TiNbAlC (P-6m2)

The starting structure is that of Nb2AlC (P6_3/mmc), with half of the Nb replaced by Ti in one ordered arrangement.

Structure relaxed by PBEsol in our DFT code. Relaxed separately: the machine-learned potential PET-MAD-S 1.6.

Computing times, on virtual CPUs of a shared Intel Xeon (Granite Rapids) server
Method | k-points | One run
PBEsol (our DFT code) | 15×15×3 | 53 s on 1 CPU
r2SCAN (VASP) | 15×15×3 | not given
PET-MAD-S 1.6 | n/a | under 1 s on 1 CPU
One run is the wall time to compute the 8-atom cell from scratch, at fixed geometry with those k-points, plus any analysis of its bands, orbitals and charges, which differs between methods.

The density of states is a broadened average over interpolated bands, and can be 20% or more from the value at the Fermi level itself. The formation energy's elemental references include diamond-cubic C. The k-mesh alone can make changes of about 3% in the density of states, so its trend here is hardly resolved.

{"space_group": "P-6m2 (No. 187)", "abc_angstrom": [3.052, 3.052, 13.799], "angles": [90, 90, 120], "sites": [["C", "2g", 0, 0, 0.2558], ["Al", "1d", 0.3333, 0.6667, 0.5], ["Al", "1e", 0.6667, 0.3333, 0], ["Ti", "2i", 0.6667, 0.3333, 0.3371], ["Nb", "2h", 0.3333, 0.6667, 0.1632]]}

At 0 K, PBEsol finds no imaginary vibration at the zone centre.

Property | PBEsol | PET-MAD-S 1.6
Formation energy (eV/atom) | −0.705 | −0.752
Volume per atom (Å³) | 13.91 | 14.11
Bulk modulus (GPa) | 169 | 155
Density of states at E_F (states/eV per atom) | 0.34 | n/a
Shear modulus (GPa) | 119 | 121
Debye temperature from elasticity (K) | 645 | 649
Highest phonon at Γ (cm⁻¹) | 659 | 651

It has no band gap in PBEsol, and the states at the Fermi level are mainly Ti d and Nb d.

The measured bulk modulus is 183 GPa (Manoun et al., 2007; on samples of about this composition whose sites are disordered), while PBEsol gives 169 GPa.